Relaxed structures: CsLiCdO2

In CsLiCdO2, a fraction x of the Cs atoms was replaced by K. Every composition used one cell of 10 atoms with 2 of these sites, and the atoms and the lattice relaxed.

CsLiCdO2 (C2/m), relaxed in HSE06 (our DFT code):
{"group": "C2/m", "cell": {"a": 11.531, "b": 3.678, "c": 8.429, "beta": 101.62}, "sites": [["Cd", "4i", 0.0484, 0, 0.6734], ["Cs", "4i", 0.1598, 0.5, 0.1467], ["Li", "4i", 0.1893, 0.5, 0.5434], ["O", "4i", 0.132, 0.5, 0.7748], ["O", "4i", 0.1384, 0, 0.4487]]}

CsLiCdO2 (C2/m), relaxed in PBEsol (our DFT code):
{"group": "C2/m", "cell": {"a": 11.487, "b": 3.654, "c": 8.296, "beta": 101.89}, "sites": [["Cd", "4i", 0.0475, 0, 0.676], ["Cs", "4i", 0.1597, 0.5, 0.1463], ["Li", "4i", 0.1877, 0.5, 0.5445], ["O", "4i", 0.1351, 0.5, 0.7771], ["O", "4i", 0.1392, 0, 0.4472]]}

CsLiCdO2 (C2/m), relaxed in BLYP (VASP):
{"group": "C2/m", "cell": {"a": 11.873, "b": 3.767, "c": 8.773, "beta": 102.08}, "sites": [["Cd", "4i", 0.0472, 0, 0.6717], ["Cs", "4i", 0.1604, 0.5, 0.1465], ["Li", "4i", 0.1891, 0.5, 0.5414], ["O", "4i", 0.1338, 0.5, 0.7729], ["O", "4i", 0.1401, 0, 0.4498]]}

CsLiCdO2 (C2/m), relaxed in vdW-DF-C09 (SIESTA):
{"group": "C2/m", "cell": {"a": 11.592, "b": 3.66, "c": 8.243, "beta": 102.13}, "sites": [["Cd", "4i", 0.0472, 0, 0.6789], ["Cs", "4i", 0.1586, 0.5, 0.1456], ["Li", "4i", 0.186, 0.5, 0.5454], ["O", "4i", 0.1374, 0.5, 0.7823], ["O", "4i", 0.1392, 0, 0.4462]]}

CsKLi2Cd2O4 (Cm), relaxed in PBEsol (our DFT code):
{"group": "Cm", "cell": {"a": 11.475, "b": 3.601, "c": 8.011, "beta": 102.02}, "sites": [["Cd", "2a", 0.0477, 0, 0.6856], ["Cd", "2a", 0.4537, 0.5, 0.3189], ["Cs", "2a", 0.1587, 0.5, 0.1422], ["K", "2a", 0.3271, 0, 0.8447], ["Li", "2a", 0.1882, 0.5, 0.5498], ["Li", "2a", 0.3128, 0, 0.4584], ["O", "2a", 0.1398, 0, 0.4486], ["O", "2a", 0.144, 0.5, 0.7835], ["O", "2a", 0.3618, 0.5, 0.5614], ["O", "2a", 0.3662, 0, 0.2068]]}

CsKLi2Cd2O4 (Cm), relaxed in r2SCAN (our DFT code):
{"group": "Cm", "cell": {"a": 11.504, "b": 3.621, "c": 8.076, "beta": 101.82}, "sites": [["Cd", "2a", 0.048, 0, 0.6848], ["Cd", "2a", 0.4534, 0.5, 0.3203], ["Cs", "2a", 0.1575, 0.5, 0.1406], ["K", "2a", 0.3274, 0, 0.8443], ["Li", "2a", 0.1892, 0.5, 0.5504], ["Li", "2a", 0.3113, 0, 0.4598], ["O", "2a", 0.1398, 0, 0.4509], ["O", "2a", 0.1433, 0.5, 0.7815], ["O", "2a", 0.3618, 0.5, 0.5601], ["O", "2a", 0.3684, 0, 0.2071]]}

CsKLi2Cd2O4 (Cm), relaxed in BLYP (VASP):
{"group": "Cm", "cell": {"a": 11.82, "b": 3.693, "c": 8.471, "beta": 102.87}, "sites": [["Cd", "2a", 0.0467, 0, 0.6819], ["Cd", "2a", 0.453, 0.5, 0.318], ["Cs", "2a", 0.1587, 0.5, 0.139], ["K", "2a", 0.3257, 0, 0.8527], ["Li", "2a", 0.1869, 0.5, 0.5493], ["Li", "2a", 0.3096, 0, 0.4771], ["O", "2a", 0.14, 0, 0.4539], ["O", "2a", 0.1445, 0.5, 0.7805], ["O", "2a", 0.3603, 0.5, 0.5553], ["O", "2a", 0.3746, 0, 0.1923]]}

CsKLi2Cd2O4 (Cm), relaxed in vdW-DF-C09 (SIESTA):
{"group": "Cm", "cell": {"a": 11.564, "b": 3.612, "c": 7.971, "beta": 102.02}, "sites": [["Cd", "2a", 0.0474, 0, 0.6889], ["Cd", "2a", 0.4538, 0.5, 0.3162], ["Cs", "2a", 0.1579, 0.5, 0.1428], ["K", "2a", 0.3288, 0, 0.8465], ["Li", "2a", 0.1863, 0.5, 0.55], ["Li", "2a", 0.3144, 0, 0.4571], ["O", "2a", 0.1396, 0, 0.4475], ["O", "2a", 0.1457, 0.5, 0.7873], ["O", "2a", 0.3616, 0.5, 0.5623], ["O", "2a", 0.3645, 0, 0.2014]]}

KLiCdO2 (C2/m), relaxed in PBEsol (our DFT code):
{"group": "C2/m", "cell": {"a": 11.477, "b": 3.544, "c": 7.566, "beta": 100.81}, "sites": [["Cd", "4i", 0.0435, 0, 0.6943], ["K", "4i", 0.1752, 0.5, 0.1535], ["Li", "4i", 0.1867, 0.5, 0.5503], ["O", "4i", 0.1397, 0.5, 0.8002], ["O", "4i", 0.1399, 0, 0.4364]]}

KLiCdO2 (C2/m), relaxed in BLYP (VASP):
{"group": "C2/m", "cell": {"a": 11.832, "b": 3.647, "c": 7.814, "beta": 100.99}, "sites": [["Cd", "4i", 0.0425, 0, 0.6948], ["K", "4i", 0.1762, 0.5, 0.1517], ["Li", "4i", 0.1878, 0.5, 0.5498], ["O", "4i", 0.1395, 0.5, 0.7981], ["O", "4i", 0.1407, 0, 0.4368]]}

KLiCdO2 (C2/m), relaxed in vdW-DF-C09 (SIESTA):
{"group": "C2/m", "cell": {"a": 11.565, "b": 3.557, "c": 7.544, "beta": 100.42}, "sites": [["Cd", "4i", 0.0422, 0, 0.6978], ["K", "4i", 0.1755, 0.5, 0.1544], ["Li", "4i", 0.1847, 0.5, 0.551], ["O", "4i", 0.14, 0.5, 0.804], ["O", "4i", 0.1401, 0, 0.436]]}
